Relaxed structures: Bi5SbTe9

Sheets with different numbers of (001) layers were taken from layered Bi5SbTe9, stacked as in the bulk. Indices refer to the conventional cell of the ordered crystal (Cm). On the hexagonal axes of the simpler crystal in which Sb and Bi aren't told apart, (001) is of the type {0001}. Each sheet stands free in vacuum, and its atoms and in-plane lattice relaxed.

Bi5SbTe9 (Cm), relaxed in PBE+D3(BJ) (VASP):
{"group": "Cm", "cell": {"a": 22.696, "b": 4.366, "c": 11.271, "beta": 116.57}, "sites": [["Bi", "2a", 0.0672, 0, 0.7994], ["Bi", "2a", 0.1001, 0.5, 0.1982], ["Bi", "2a", 0.2668, 0, 0.2004], ["Bi", "2a", 0.3989, 0, 0.7991], ["Bi", "2a", 0.4327, 0.5, 0.1997], ["Sb", "2a", 0.2341, 0.5, 0.8016], ["Te", "2a", 0.0279, 0.5, 0.3726], ["Te", "2a", 0.1438, 0, 0.6333], ["Te", "2a", 0.1675, 0.5, 0.998], ["Te", "2a", 0.1936, 0, 0.3715], ["Te", "2a", 0.3033, 0.5, 0.6295], ["Te", "2a", 0.3318, 0, 0.997], ["Te", "2a", 0.3604, 0.5, 0.3743], ["Te", "2a", 0.4726, 0, 0.6266], ["Te", "2a", 0.4993, 0.5, 0.9988]]}

Bi5SbTe9 (Cm), relaxed in LDA (CP2K):
{"group": "Cm", "cell": {"a": 22.635, "b": 4.355, "c": 11.201, "beta": 116.67}, "sites": [["Bi", "2a", 0.0673, 0, 0.8009], ["Bi", "2a", 0.1007, 0.5, 0.1998], ["Bi", "2a", 0.2334, 0.5, 0.8], ["Bi", "2a", 0.4, 0, 0.802], ["Bi", "2a", 0.4329, 0.5, 0.2], ["Sb", "2a", 0.2659, 0, 0.1982], ["Te", "2a", 0.0005, 0, 0.001], ["Te", "2a", 0.0272, 0.5, 0.3724], ["Te", "2a", 0.1398, 0, 0.6271], ["Te", "2a", 0.1682, 0.5, 0.0029], ["Te", "2a", 0.196, 0, 0.3694], ["Te", "2a", 0.3066, 0.5, 0.6293], ["Te", "2a", 0.3327, 0, 0.0019], ["Te", "2a", 0.3566, 0.5, 0.3664], ["Te", "2a", 0.4725, 0, 0.6286]]}

A sheet of Bi5SbTe9 (Cm), 1 layer, relaxed in PBE+D3(BJ) (VASP):
15
Lattice="4.3279 0 0 -2.1639 11.2626 0 0 0 20.5302" pbc="T T F"
Te 2.164 1.255 6.502
Te 0 5.001 6.474
Te 2.164 8.764 6.472
Bi 2.164 6.262 8.219
Bi 0 10.001 8.235
Bi 0 2.517 8.254
Te 2.164 3.777 10.304
Te 0 7.488 10.286
Te 2.164 11.259 10.286
Bi 2.164 1.267 12.318
Sb 0 4.993 12.28
Bi 2.164 8.745 12.322
Te 0 2.593 14.029
Te 2.164 6.169 13.986
Te 0 10.011 14.075

A sheet of Bi5SbTe9 (Cm), 1 layer, relaxed in LDA (CP2K):
15
Lattice="4.3042 0 0 -2.1521 11.2012 0 0 0 20.5302" pbc="T T F"
Te 2.152 1.249 6.548
Te 0 4.975 6.524
Te 2.152 8.718 6.521
Bi 2.152 6.231 8.243
Bi 0 2.503 8.276
Bi 0 9.95 8.259
Te 2.152 3.755 10.299
Te 0 7.45 10.284
Te 2.152 11.197 10.285
Bi 2.152 1.256 12.291
Sb 0 4.965 12.26
Bi 2.152 8.698 12.296
Te 2.152 6.142 13.948
Te 0 2.567 13.983
Te 0 9.955 14.024

A sheet of Bi5SbTe9 (Cm), 2 layers, relaxed in PBE+D3(BJ) (VASP):
30
Lattice="4.3442 0 0 -2.1721 11.2971 0 0 0 30.5848" pbc="T T F"
Te 0 5.014 6.428
Te 2.172 8.792 6.426
Te 2.172 1.263 6.469
Bi 0 2.526 8.211
Bi 2.172 6.278 8.16
Bi 0 10.027 8.182
Te 0 7.505 10.228
Te -2.172 11.295 10.226
Te 2.172 3.803 10.259
Bi 2.172 1.269 12.241
Sb 0 5.01 12.229
Bi 2.172 8.764 12.242
Te 2.172 6.207 13.937
Te 0 2.582 13.966
Te 0 10.04 13.995
Te 0 0.018 16.59
Te 2.172 3.77 16.614
Te 0 7.521 16.598
Bi 2.172 1.263 18.355
Bi 0 5.018 18.371
Bi 2.172 8.804 18.353
Te 0 2.493 20.402
Te 2.172 6.284 20.399
Te 0 10.05 20.401
Bi 2.172 3.76 22.431
Bi 0 7.552 22.431
Sb 2.172 11.286 22.378
Te 2.172 1.163 24.074
Te 2.172 8.884 24.129
Te 0 5.023 24.178

A sheet of Bi5SbTe9 (Cm), 2 layers, relaxed in LDA (CP2K):
30
Lattice="4.3277 0 0 -2.1639 11.2571 0 0 0 30.5848" pbc="T T F"
Te 0 4.995 6.524
Te 2.164 8.758 6.524
Te 2.164 1.255 6.558
Bi 2.164 6.253 8.229
Bi 0 9.99 8.249
Bi 0 2.511 8.271
Te 2.164 3.783 10.294
Te 0 7.48 10.268
Te 2.164 11.255 10.265
Sb 0 4.989 12.25
Bi 2.164 1.258 12.257
Bi 2.164 8.735 12.259
Te 2.164 6.193 13.945
Te 0 2.56 13.969
Te 0 10.002 13.998
Te 0 0.016 16.591
Te 2.164 3.76 16.611
Te 0 7.498 16.599
Bi 2.164 1.263 18.335
Bi 2.164 8.773 18.337
Bi 0 5.004 18.352
Te 0 2.488 20.358
Te 2.164 6.261 20.356
Te 0 10.018 20.358
Sb 2.164 11.251 22.316
Bi 2.164 3.751 22.362
Bi 0 7.527 22.36
Te 2.164 1.172 23.991
Te 2.164 8.844 24.036
Te 0 5.008 24.078
